Relaxed structures: Mg4STe3

One point defect at a time was put into Mg4STe3: Te-on-S antisite; Te vacancy (site 1 of 2). The perfect cell has 32 atoms. Its lattice was held, and the atoms relaxed.

Mg4STe3 (Pmm2), relaxed in HSE06 (our DFT code):
{"group": "Pmm2", "cell": {"a": 4.424, "b": 8.911, "c": 6.205}, "sites": [["Mg", "1a", 0, 0, 0.9936], ["Mg", "1b", 0, 0.5, 0.0543], ["Mg", "2h", 0.5, 0.2738, 0.4901], ["S", "1d", 0.5, 0.5, 0.2568], ["Te", "1c", 0.5, 0, 0.263], ["Te", "2g", 0, 0.2642, 0.7594]]}

Mg4STe3 (Pmm2), relaxed in rVV10 (VASP):
{"group": "Pmm2", "cell": {"a": 4.455, "b": 8.977, "c": 6.234}, "sites": [["Mg", "1a", 0, 0, 0.9928], ["Mg", "1b", 0, 0.5, 0.056], ["Mg", "2h", 0.5, 0.2746, 0.4896], ["S", "1d", 0.5, 0.5, 0.2563], ["Te", "1c", 0.5, 0, 0.2635], ["Te", "2g", 0, 0.2647, 0.7596]]}

Mg4STe3 (Pmm2), relaxed in mBEEF (VASP):
{"group": "Pmm2", "cell": {"a": 4.42, "b": 8.893, "c": 6.214}, "sites": [["Mg", "1a", 0, 0, 0.9941], ["Mg", "1b", 0, 0.5, 0.053], ["Mg", "2h", 0.5, 0.2737, 0.4907], ["S", "1d", 0.5, 0.5, 0.2574], ["Te", "1c", 0.5, 0, 0.2623], ["Te", "2g", 0, 0.2639, 0.7593]]}

Mg4STe3 (Pmm2), relaxed in LDA (SIESTA):
{"group": "Pmm2", "cell": {"a": 4.401, "b": 8.859, "c": 6.138}, "sites": [["Mg", "1a", 0, 0, 0.9923], ["Mg", "1b", 0, 0.5, 0.0554], ["Mg", "2h", 0.5, 0.2735, 0.4906], ["S", "1d", 0.5, 0.5, 0.2555], ["Te", "1c", 0.5, 0, 0.2635], ["Te", "2g", 0, 0.2649, 0.7595]]}

A neutral Te-on-S antisite in Mg4STe3 (Pmm2), 32-atom cell, relaxed in HSE06 (our DFT code):
{"group": "Fmm2", "cell": {"a": 17.695, "b": 17.822, "c": 12.411}, "sites": [["Mg", "8c", 0, 0.1117, 0.1291], ["Mg", "8c", 0, 0.1249, 0.6186], ["Mg", "8d", 0.1225, 0, 0.3476], ["Mg", "8d", 0.1384, 0, 0.8588], ["Mg", "16e", 0.126, 0.2493, 0.8766], ["Mg", "16e", 0.2494, 0.1138, 0.6317], ["S", "4a", 0, 0, 0.246], ["S", "8d", 0.2454, 0, 0.246], ["Te", "4a", 0, 0, 0.7494], ["Te", "8b", 0.25, 0.25, 0.2428], ["Te", "8c", 0, 0.2461, 0.2447], ["Te", "16e", 0.1264, 0.1199, 0.9987], ["Te", "16e", 0.1274, 0.119, 0.4919]]}

A neutral Te-on-S antisite in Mg4STe3 (Pmm2), 32-atom cell, relaxed in PBEsol (our DFT code):
{"group": "Fmm2", "cell": {"a": 17.652, "b": 17.785, "c": 12.332}, "sites": [["Mg", "8c", 0, 0.1117, 0.1292], ["Mg", "8c", 0, 0.1248, 0.6186], ["Mg", "8d", 0.1224, 0, 0.3469], ["Mg", "8d", 0.1386, 0, 0.8585], ["Mg", "16e", 0.1261, 0.2494, 0.8769], ["Mg", "16e", 0.2493, 0.1137, 0.6319], ["S", "4a", 0, 0, 0.2462], ["S", "8d", 0.2452, 0, 0.2462], ["Te", "4a", 0, 0, 0.7502], ["Te", "8b", 0.25, 0.25, 0.2423], ["Te", "8c", 0, 0.246, 0.2445], ["Te", "16e", 0.1264, 0.1198, 0.9987], ["Te", "16e", 0.1275, 0.1186, 0.4917]]}

A neutral Te-on-S antisite in Mg4STe3 (Pmm2), 32-atom cell, relaxed in r2SCAN (our DFT code):
{"group": "Fmm2", "cell": {"a": 17.713, "b": 17.838, "c": 12.401}, "sites": [["Mg", "8c", 0, 0.1118, 0.1292], ["Mg", "8c", 0, 0.1248, 0.6185], ["Mg", "8d", 0.1226, 0, 0.3474], ["Mg", "8d", 0.1383, 0, 0.8588], ["Mg", "16e", 0.126, 0.2493, 0.8766], ["Mg", "16e", 0.2493, 0.1138, 0.6317], ["S", "4a", 0, 0, 0.2459], ["S", "8d", 0.2455, 0, 0.246], ["Te", "4a", 0, 0, 0.7494], ["Te", "8b", 0.25, 0.25, 0.2429], ["Te", "8c", 0, 0.2461, 0.2447], ["Te", "16e", 0.1264, 0.1199, 0.9988], ["Te", "16e", 0.1274, 0.119, 0.4918]]}

A neutral Te-on-S antisite in Mg4STe3 (Pmm2), 32-atom cell, relaxed in mBEEF (VASP):
{"group": "Fmm2", "cell": {"a": 17.68, "b": 17.786, "c": 12.428}, "sites": [["Mg", "8c", 0, 0.1117, 0.129], ["Mg", "8c", 0, 0.125, 0.6183], ["Mg", "8d", 0.1227, 0, 0.3482], ["Mg", "8d", 0.1381, 0, 0.8589], ["Mg", "16e", 0.126, 0.2493, 0.8764], ["Mg", "16e", 0.2494, 0.1139, 0.6314], ["S", "4a", 0, 0, 0.2459], ["S", "8d", 0.2456, 0, 0.2459], ["Te", "4a", 0, 0, 0.7486], ["Te", "8b", 0.25, 0.25, 0.2433], ["Te", "8c", 0, 0.2461, 0.2449], ["Te", "16e", 0.1264, 0.1199, 0.9987], ["Te", "16e", 0.1273, 0.1192, 0.4921]]}

A neutral Te-on-S antisite in Mg4STe3 (Pmm2), 32-atom cell, relaxed in LDA (SIESTA):
{"group": "Fmm2", "cell": {"a": 17.605, "b": 17.719, "c": 12.276}, "sites": [["Mg", "8c", 0, 0.1119, 0.1288], ["Mg", "8c", 0, 0.1248, 0.6183], ["Mg", "8d", 0.1223, 0, 0.347], ["Mg", "8d", 0.1383, 0, 0.8587], ["Mg", "16e", 0.1261, 0.2492, 0.8771], ["Mg", "16e", 0.2491, 0.1139, 0.6317], ["S", "4a", 0, 0, 0.2462], ["S", "8d", 0.2453, 0, 0.2464], ["Te", "4a", 0, 0, 0.7499], ["Te", "8b", 0.25, 0.25, 0.2425], ["Te", "8c", 0, 0.2461, 0.2447], ["Te", "16e", 0.1265, 0.1197, 0.999], ["Te", "16e", 0.1275, 0.1187, 0.4916]]}

A neutral Te vacancy (site 1 of 2) in Mg4STe3 (Pmm2), 32-atom cell, relaxed in HSE06 (our DFT code):
{"group": "Fmm2", "cell": {"a": 17.695, "b": 17.822, "c": 12.411}, "sites": [["Mg", "8c", 0, 0.1343, 0.3898], ["Mg", "8c", 0, 0.1373, 0.8781], ["Mg", "8d", 0.0977, 0, 0.6036], ["Mg", "8d", 0.1286, 0, 0.1281], ["Mg", "16e", 0.1252, 0.2496, 0.6019], ["Mg", "16e", 0.2478, 0.1349, 0.8798], ["S", "8b", 0.25, 0.25, 0.4964], ["S", "8c", 0, 0.2498, 0.9991], ["Te", "4a", 0, 0, 0.996], ["Te", "8d", 0.2419, 0, 0.4979], ["Te", "16e", 0.1232, 0.1268, 0.7401], ["Te", "16e", 0.1235, 0.1306, 0.251]]}

A neutral Te vacancy (site 1 of 2) in Mg4STe3 (Pmm2), 32-atom cell, relaxed in PBEsol (our DFT code):
{"group": "Fmm2", "cell": {"a": 17.652, "b": 17.785, "c": 12.332}, "sites": [["Mg", "8c", 0, 0.1312, 0.393], ["Mg", "8c", 0, 0.138, 0.878], ["Mg", "8d", 0.0976, 0, 0.6019], ["Mg", "8d", 0.1285, 0, 0.1286], ["Mg", "16e", 0.125, 0.2496, 0.6015], ["Mg", "16e", 0.2477, 0.135, 0.8796], ["S", "8b", 0.25, 0.25, 0.4967], ["S", "8c", 0, 0.2494, 0.4992], ["Te", "4a", 0, 0, 0.9951], ["Te", "8d", 0.2419, 0, 0.4977], ["Te", "16e", 0.123, 0.1308, 0.2516], ["Te", "16e", 0.1232, 0.1261, 0.7392]]}

A neutral Te vacancy (site 1 of 2) in Mg4STe3 (Pmm2), 32-atom cell, relaxed in r2SCAN (our DFT code):
{"group": "Fmm2", "cell": {"a": 17.713, "b": 17.838, "c": 12.401}, "sites": [["Mg", "8c", 0, 0.1328, 0.3917], ["Mg", "8c", 0, 0.1374, 0.878], ["Mg", "8d", 0.0987, 0, 0.6037], ["Mg", "8d", 0.1284, 0, 0.1283], ["Mg", "16e", 0.1251, 0.25, 0.6016], ["Mg", "16e", 0.2478, 0.1349, 0.8795], ["S", "8b", 0.25, 0.25, 0.4962], ["S", "8c", 0, 0.2499, 0.9989], ["Te", "4a", 0, 0, 0.9958], ["Te", "8d", 0.2425, 0, 0.4976], ["Te", "16e", 0.1232, 0.1305, 0.2514], ["Te", "16e", 0.1232, 0.127, 0.7397]]}

A neutral Te vacancy (site 1 of 2) in Mg4STe3 (Pmm2), 32-atom cell, relaxed in rVV10 (VASP):
{"group": "Fmm2", "cell": {"a": 17.821, "b": 17.953, "c": 12.468}, "sites": [["Mg", "8c", 0, 0.1356, 0.3892], ["Mg", "8c", 0, 0.1378, 0.8785], ["Mg", "8d", 0.0948, 0, 0.6013], ["Mg", "8d", 0.1289, 0, 0.1283], ["Mg", "16e", 0.1254, 0.2494, 0.6017], ["Mg", "16e", 0.2473, 0.1351, 0.8804], ["S", "8b", 0.25, 0.25, 0.4967], ["S", "8c", 0, 0.2496, 0.9999], ["Te", "4a", 0, 0, 0.996], ["Te", "8d", 0.2412, 0, 0.4984], ["Te", "16e", 0.1232, 0.1263, 0.7398], ["Te", "16e", 0.1239, 0.1308, 0.2512]]}

A neutral Te vacancy (site 1 of 2) in Mg4STe3 (Pmm2), 32-atom cell, relaxed in mBEEF (VASP):
{"group": "Fmm2", "cell": {"a": 17.68, "b": 17.786, "c": 12.428}, "sites": [["Mg", "8c", 0, 0.1351, 0.3885], ["Mg", "8c", 0, 0.1369, 0.8783], ["Mg", "8d", 0.0988, 0, 0.6054], ["Mg", "8d", 0.1286, 0, 0.1279], ["Mg", "16e", 0.1252, 0.2497, 0.6021], ["Mg", "16e", 0.248, 0.1349, 0.8795], ["S", "8b", 0.25, 0.25, 0.4961], ["S", "8c", 0, 0.2496, 0.9987], ["Te", "4a", 0, 0, 0.9965], ["Te", "8d", 0.2422, 0, 0.4977], ["Te", "16e", 0.1231, 0.1273, 0.7407], ["Te", "16e", 0.1237, 0.1305, 0.2506]]}

A neutral Te vacancy (site 1 of 2) in Mg4STe3 (Pmm2), 32-atom cell, relaxed in LDA (SIESTA):
{"group": "Fmm2", "cell": {"a": 17.605, "b": 17.719, "c": 12.276}, "sites": [["Mg", "8c", 0, 0.129, 0.3953], ["Mg", "8c", 0, 0.1383, 0.8772], ["Mg", "8d", 0.0964, 0, 0.5998], ["Mg", "8d", 0.1283, 0, 0.1291], ["Mg", "16e", 0.125, 0.2498, 0.6022], ["Mg", "16e", 0.2476, 0.1344, 0.8788], ["S", "8b", 0.25, 0.25, 0.4965], ["S", "8c", 0, 0.2491, 0.4996], ["Te", "4a", 0, 0, 0.9947], ["Te", "8d", 0.2418, 0, 0.4982], ["Te", "16e", 0.1226, 0.1307, 0.2524], ["Te", "16e", 0.1231, 0.1255, 0.7384]]}
